Relaxed structures: BaSO4

In BaSO4, one Ba atom in 8 was replaced by Sr, Cs or Pb. All runs used one cell of 48 atoms, in which the atoms and the lattice relaxed.

Sr substituting for Ba in BaSO4 (Pnma), 1 in 8, relaxed in r2SCAN:
48
Lattice="0.0149 5.4501 7.1381 0.0149 -5.4501 7.1381 8.8273 -5.4501 0.0184" pbc="T T T"
S 3.817 -1.336 1.349
O 8.27 -5.574 1.41
O 3.716 -2.536 2.233
Ba 6.065 -4.088 2.466
O 0.767 -1.494 2.888
O 7.17 -6.784 3.19
O 1.541 1.363 3.796
O 1.717 -4.088 3.998
O 7.989 -4.088 4.393
Ba 2.804 -1.355 4.7
O 5.164 0.159 4.909
S 0.54 1.363 4.882
O 5.106 -5.289 4.954
S 0.617 -4.088 4.986
O 5.106 -2.886 4.954
O 0.744 0.162 5.743
O 0.744 2.563 5.743
S 4.973 -4.088 5.827
O 0.757 -2.89 5.865
Ba 7.232 -6.807 6.012
Ba 7.232 -1.368 6.012
O 3.644 1.363 6.35
O 3.656 -4.088 6.478
O 6.083 -4.088 6.803
O 6.053 1.363 6.806
O 2.737 -6.834 7.495
O 2.737 -1.341 7.495
O 5.161 -6.753 7.867
O 5.161 -1.422 7.867
Sr 1.68 -4.088 8.222
Ba 1.64 1.363 8.285
O 8.285 -8.051 8.548
O 8.122 -5.642 8.458
O 8.122 -2.533 8.458
S 3.831 -1.389 8.488
O 3.639 -5.57 9.332
O 3.639 -2.605 9.332
S 8.315 -6.809 9.371
S 8.315 -1.366 9.371
O 3.731 -0.19 9.371
Ba 6.05 -4.088 9.569
O 0.782 -1.231 10.026
O 7.185 -6.842 10.328
O 8.134 -4.088 11.505
Ba 2.819 -1.37 11.839
O 5.179 -2.884 12.047
S 5.009 -4.088 12.912
O 0.772 0.165 13.003

Sr substituting for Ba in BaSO4 (Pnma), 1 in 8, relaxed in PBEsol:
48
Lattice="0.0153 5.4162 7.0976 0.0153 -5.4162 7.0976 8.7725 -5.4162 0.019" pbc="T T T"
S 3.8 -1.332 1.343
O 8.211 -5.528 1.391
O 3.694 -2.537 2.23
Ba 6.034 -4.062 2.461
O 0.786 -1.488 2.863
O 7.121 -6.743 3.19
O 1.538 1.354 3.763
O 1.715 -4.062 3.96
O 7.919 -4.062 4.374
Ba 2.782 -1.348 4.666
O 5.076 -5.27 4.918
O 5.076 -2.854 4.918
O 5.135 0.144 4.871
S 0.535 1.354 4.857
S 0.608 -4.062 4.953
O 0.742 0.147 5.722
O 0.742 2.561 5.722
S 4.938 -4.062 5.796
O 0.75 -2.858 5.837
Ba 7.181 -6.762 5.985
Ba 7.181 -1.362 5.985
O 3.599 1.354 6.311
O 3.612 -4.062 6.443
O 6.052 -4.062 6.78
O 6.02 1.354 6.782
O 2.723 -6.799 7.435
O 2.723 -1.325 7.435
O 5.159 -6.71 7.83
O 5.159 -1.414 7.83
Sr 1.669 -4.062 8.171
Ba 1.637 1.354 8.232
O 8.066 -5.59 8.402
O 8.066 -2.535 8.402
S 3.816 -1.377 8.44
O 8.226 -8.012 8.489
S 8.266 -6.764 9.318
O 3.614 -5.525 9.289
O 3.614 -2.599 9.289
S 8.266 -1.361 9.318
O 3.71 -0.171 9.328
Ba 6.015 -4.062 9.523
O 0.801 -1.22 9.961
O 7.137 -6.798 10.288
O 8.063 -4.062 11.434
Ba 2.797 -1.36 11.763
O 5.15 -2.852 11.969
S 4.974 -4.062 12.839
O 0.766 0.15 12.935

Sr substituting for Ba in BaSO4 (Pnma), 1 in 8, relaxed in HSE06:
48
Lattice="0.0165 5.5026 7.1627 0.0165 -5.5026 7.1627 8.8377 -5.5026 0.0205" pbc="T T T"
O 8.28 -5.645 1.424
S 8.325 -6.882 2.245
O 3.731 -2.547 2.232
Ba 6.082 -4.127 2.485
O 0.787 -1.502 2.872
O 7.218 -6.848 3.216
O 1.518 1.376 3.802
O 7.992 -4.127 4.415
Ba 2.796 -1.373 4.709
O 5.164 0.176 4.94
S 0.53 1.376 4.891
O 5.098 -5.325 4.992
S 0.601 -4.127 4.997
O 5.098 -2.929 4.992
O 0.737 0.178 5.745
O 0.737 2.573 5.745
S 4.96 -4.127 5.86
O 0.745 -2.932 5.87
Ba 7.229 -6.869 6.042
Ba 7.229 -1.385 6.042
O 3.637 1.376 6.358
O 3.645 -4.127 6.498
O 6.057 -4.127 6.84
O 6.027 1.376 6.84
O 2.789 -6.915 7.505
O 2.789 -1.339 7.505
O 5.192 -6.819 7.922
O 5.192 -1.435 7.922
Sr 1.684 -4.127 8.256
Ba 1.659 1.376 8.305
S 3.857 -6.857 8.514
O 8.139 -5.71 8.503
O 8.139 -2.544 8.503
S 3.857 -1.397 8.514
O 8.297 -8.112 8.587
O 3.648 -5.643 9.348
O 3.648 -2.611 9.348
S 8.342 -6.875 9.407
O 3.747 -0.204 9.395
Ba 6.066 -4.127 9.61
O 0.804 -1.249 10.035
O 7.234 -6.909 10.379
O 1.704 1.376 11.167
O 8.133 -4.127 11.556
Ba 2.812 -1.378 11.872
O 5.181 -2.928 12.103
S 5.003 -4.127 12.962
O 0.762 0.181 13.032

Cs substituting for Ba in BaSO4 (Pnma), 1 in 8, spin-polarized, relaxed in r2SCAN:
48
Lattice="-0.0254 5.5022 7.242 -0.0254 -5.5022 7.242 9.0062 -5.5022 -0.0313" pbc="T T T"
O 8.153 -5.765 1.384
S 4.002 -1.47 1.401
O 3.772 -2.668 2.26
Ba 6.186 -4.127 2.433
O 0.753 -1.428 2.811
O 7.372 -6.987 3.3
O 1.738 1.376 4.152
O 8.29 -4.127 4.351
Ba 2.805 -1.407 4.747
O 5.293 -5.339 4.901
O 5.293 -2.915 4.901
O 5.177 0.167 5.003
S 0.585 1.376 5.068
S 5.038 -4.127 5.738
O 0.597 -2.906 5.723
O 0.68 0.163 5.942
O 0.68 2.588 5.942
Ba 7.299 -6.85 6.115
Ba 7.299 -1.403 6.115
O 3.64 -4.127 6.171
O 3.768 1.376 6.552
O 6.203 1.376 6.822
O 6 -4.127 6.866
O 2.959 -6.958 7.573
O 2.959 -1.295 7.573
O 5.343 -7.014 8.093
O 5.343 -1.239 8.093
Cs 1.602 -4.127 8.4
Ba 1.638 1.376 8.365
O 8.128 -7.991 8.626
O 8.21 -5.592 8.609
O 8.21 -2.661 8.609
S 3.977 -1.281 8.643
S 8.373 -6.796 9.472
O 3.838 -5.775 9.511
O 3.838 -2.478 9.511
S 8.373 -1.457 9.472
O 3.747 -0.083 9.502
Ba 6.064 -4.127 9.696
O 0.728 -1.323 10.053
O 7.346 -6.768 10.542
O 1.518 1.376 11.122
O 8.1 -4.127 11.499
Ba 2.78 -1.344 11.989
S 0.441 1.376 12.133
O 5.151 -2.918 12.245
O 0.572 0.155 12.965
S 5.042 -4.127 13.113

Cs substituting for Ba in BaSO4 (Pnma), 1 in 8, spin-polarized, relaxed in PBEsol:
48
Lattice="-0.0247 5.47 7.195 -0.0247 -5.47 7.195 8.9495 -5.47 -0.0304" pbc="T T T"
O 8.105 -5.712 1.366
S 3.983 -1.464 1.391
O 3.738 -2.667 2.257
Ba 6.148 -4.102 2.419
O 0.772 -1.417 2.791
O 7.321 -6.938 3.296
O 1.733 1.367 4.109
O 8.217 -4.102 4.32
Ba 2.781 -1.408 4.707
O 5.271 -5.321 4.861
O 5.271 -2.884 4.861
O 5.14 0.152 4.963
S 0.577 1.367 5.033
S 5.004 -4.102 5.7
O 0.602 -2.874 5.696
O 0.677 0.149 5.912
O 0.677 2.586 5.912
Ba 7.253 -6.824 6.082
O 3.591 -4.102 6.11
Ba 7.253 -1.381 6.082
O 3.717 1.367 6.512
O 5.955 -4.102 6.846
O 6.167 1.367 6.793
O 2.942 -6.915 7.505
O 2.942 -1.29 7.505
O 5.336 -6.99 8.046
O 5.336 -1.215 8.046
Cs 1.604 -4.102 8.336
Ba 1.626 1.367 8.306
O 8.154 -5.552 8.545
O 8.154 -2.653 8.545
O 8.08 -7.963 8.561
S 3.958 -1.271 8.586
S 8.324 -6.762 9.413
S 8.324 -1.442 9.413
O 3.822 -5.731 9.458
O 3.822 -2.474 9.458
O 3.713 -0.068 9.452
Ba 6.036 -4.102 9.646
O 0.747 -1.318 9.986
O 7.296 -6.736 10.491
O 1.504 1.367 11.029
O 8.019 -4.102 11.44
Ba 2.757 -1.327 11.902
S 0.43 1.367 12.058
O 5.116 -2.887 12.158
O 0.577 0.139 12.891
S 5.001 -4.102 13.03

Cs substituting for Ba in BaSO4 (Pnma), 1 in 8, spin-polarized, relaxed in HSE06:
48
Lattice="-0.0503 5.5621 7.2644 -0.0503 -5.5621 7.2644 9.0337 -5.5621 -0.0622" pbc="T T T"
S 3.987 -1.456 1.368
O 8.105 -5.89 1.508
O 3.781 -2.667 2.209
Ba 6.155 -4.172 2.395
O 0.798 -1.501 2.799
O 1.661 1.391 4.15
O 8.255 -4.172 4.355
Ba 2.831 -1.312 4.726
O 5.261 -5.38 4.892
O 5.261 -2.963 4.892
O 5.22 0.187 4.991
S 0.525 1.391 5.079
S 5.009 -4.172 5.726
O 0.533 -2.95 5.696
O 0.638 0.182 5.946
O 0.638 2.599 5.946
Ba 7.247 -6.855 6.179
O 3.633 -4.172 6.189
Ba 7.247 -1.488 6.179
O 3.79 1.391 6.508
O 5.992 -4.172 6.834
O 6.211 1.391 6.822
O 2.936 -7.011 7.56
O 2.936 -1.332 7.56
O 5.305 -7.027 8.097
O 5.305 -1.316 8.097
Ba 1.665 1.391 8.347
Cs 1.521 -4.172 8.443
O 8.241 -5.639 8.596
O 8.241 -2.704 8.596
S 3.936 -1.325 8.632
O 8.055 -8.015 8.773
S 8.405 -6.791 9.52
O 3.783 -5.841 9.518
O 3.783 -2.503 9.518
S 8.405 -1.552 9.52
O 3.731 -0.115 9.473
Ba 5.99 -4.172 9.637
O 0.748 -1.28 10.064
O 7.449 -6.62 10.642
O 7.449 -1.723 10.642
O 1.541 1.391 11.18
O 8.136 -4.172 11.436
Ba 2.781 -1.469 11.99
S 0.479 1.391 12.163
O 5.17 -2.968 12.256
O 0.483 0.169 12.96
S 5.046 -4.172 13.12

Pb substituting for Ba in BaSO4 (Pnma), 1 in 8, relaxed in r2SCAN:
48
Lattice="0.0081 5.4511 7.1478 0.0081 -5.4511 7.1478 8.8443 -5.4511 0.0101" pbc="T T T"
O 8.247 -5.582 1.398
S 3.825 -1.344 1.351
O 3.725 -2.539 2.239
Ba 6.074 -4.088 2.461
O 0.769 -1.469 2.879
O 7.188 -6.798 3.198
O 1.587 1.363 3.835
O 8.033 -4.088 4.355
Ba 2.802 -1.377 4.713
O 5.137 -5.291 4.941
O 5.137 -2.885 4.941
O 5.157 0.159 4.912
S 0.549 1.363 4.894
S 0.596 -4.088 4.977
S 4.994 -4.088 5.813
O 0.734 -2.885 5.847
O 0.736 0.161 5.756
O 0.736 2.564 5.756
Ba 7.237 -6.82 6.02
Ba 7.237 -1.356 6.02
O 3.668 -4.088 6.444
O 3.646 1.363 6.365
O 6.096 -4.088 6.8
O 6.057 1.363 6.803
O 2.75 -6.856 7.498
O 2.75 -1.32 7.498
O 5.169 -6.75 7.891
O 5.169 -1.427 7.891
Pb 1.664 -4.088 8.312
Ba 1.638 1.363 8.291
O 8.255 -8.046 8.546
O 8.133 -5.635 8.471
O 8.133 -2.542 8.471
S 3.833 -1.382 8.498
O 3.63 -5.576 9.344
O 3.63 -2.601 9.344
S 8.317 -6.807 9.379
S 8.317 -1.37 9.379
O 3.733 -0.187 9.387
Ba 6.049 -4.088 9.575
O 0.777 -1.256 10.027
O 7.196 -6.83 10.346
O 1.706 1.363 11.135
O 8.123 -4.088 11.496
Ba 2.811 -1.348 11.861
O 5.165 -2.884 12.06
S 4.998 -4.088 12.925
O 0.742 0.159 12.995

Pb substituting for Ba in BaSO4 (Pnma), 1 in 8, relaxed in PBEsol:
48
Lattice="0.0079 5.4183 7.1072 0.0079 -5.4183 7.1072 8.7884 -5.4183 0.0098" pbc="T T T"
S 3.807 -1.34 1.343
O 8.19 -5.537 1.38
O 3.701 -2.541 2.235
Ba 6.042 -4.064 2.454
O 0.785 -1.466 2.86
O 7.135 -6.757 3.195
O 1.585 1.355 3.805
O 7.961 -4.064 4.336
Ba 2.781 -1.37 4.679
O 5.107 -5.273 4.903
S 0.588 -4.064 4.944
O 5.107 -2.854 4.903
O 5.127 0.144 4.876
S 0.544 1.355 4.87
O 0.734 0.146 5.736
O 0.734 2.563 5.736
S 4.957 -4.064 5.778
O 0.728 -2.854 5.82
Ba 7.186 -6.775 5.993
Ba 7.186 -1.352 5.993
O 3.605 1.355 6.331
O 3.617 -4.064 6.397
O 6.057 -4.064 6.778
O 6.029 1.355 6.778
O 2.729 -6.819 7.44
O 2.729 -1.308 7.44
O 5.161 -6.713 7.848
O 5.161 -1.415 7.848
Pb 1.653 -4.064 8.249
Ba 1.633 1.355 8.238
O 8.075 -5.585 8.414
O 8.075 -2.543 8.414
S 3.815 -1.369 8.45
O 8.198 -8.008 8.488
S 8.266 -6.763 9.326
O 3.608 -5.533 9.301
O 3.608 -2.594 9.301
S 8.266 -1.365 9.326
O 3.709 -0.168 9.342
Ba 6.012 -4.064 9.53
O 0.792 -1.243 9.968
O 7.143 -6.789 10.302
O 1.703 1.355 11.057
O 8.051 -4.064 11.425
Ba 2.789 -1.339 11.786
O 5.135 -2.853 11.983
S 4.966 -4.064 12.853
O 0.736 0.144 12.927

Pb substituting for Ba in BaSO4 (Pnma), 1 in 8, relaxed in HSE06:
48
Lattice="0.0111 5.5057 7.175 0.0111 -5.5057 7.175 8.8568 -5.5057 0.0138" pbc="T T T"
O 8.247 -5.657 1.416
S 3.848 -1.36 1.354
S 8.333 -6.889 2.246
O 3.74 -2.546 2.243
Ba 6.095 -4.129 2.482
O 0.788 -1.467 2.863
O 7.237 -6.872 3.23
O 1.573 1.376 3.844
O 8.046 -4.129 4.372
Ba 2.794 -1.409 4.729
O 5.153 0.176 4.948
S 0.543 1.376 4.903
O 5.139 -5.328 4.981
S 0.577 -4.129 4.98
O 5.139 -2.93 4.981
S 4.991 -4.129 5.848
O 0.717 -2.927 5.839
O 0.732 0.178 5.757
O 0.732 2.575 5.757
Ba 7.24 -6.893 6.055
Ba 7.24 -1.366 6.055
O 3.64 1.376 6.383
O 3.664 -4.129 6.462
O 6.075 -4.129 6.842
O 6.033 1.376 6.839
O 2.803 -6.939 7.511
O 2.803 -1.32 7.511
O 5.2 -6.814 7.952
O 5.2 -1.445 7.952
Ba 1.655 1.376 8.313
Pb 1.698 -4.129 8.392
O 8.157 -5.704 8.523
O 8.157 -2.555 8.523
S 3.859 -1.393 8.529
O 8.258 -8.107 8.591
S 8.344 -6.876 9.42
O 3.636 -5.647 9.362
O 3.636 -2.611 9.362
O 3.751 -0.207 9.418
Ba 6.076 -4.129 9.624
O 0.799 -1.286 10.038
O 7.248 -6.892 10.405
O 1.678 1.376 11.161
O 8.123 -4.129 11.539
Ba 2.805 -1.344 11.904
O 5.164 -2.929 12.123
S 4.993 -4.129 12.982
O 0.728 0.175 13.014
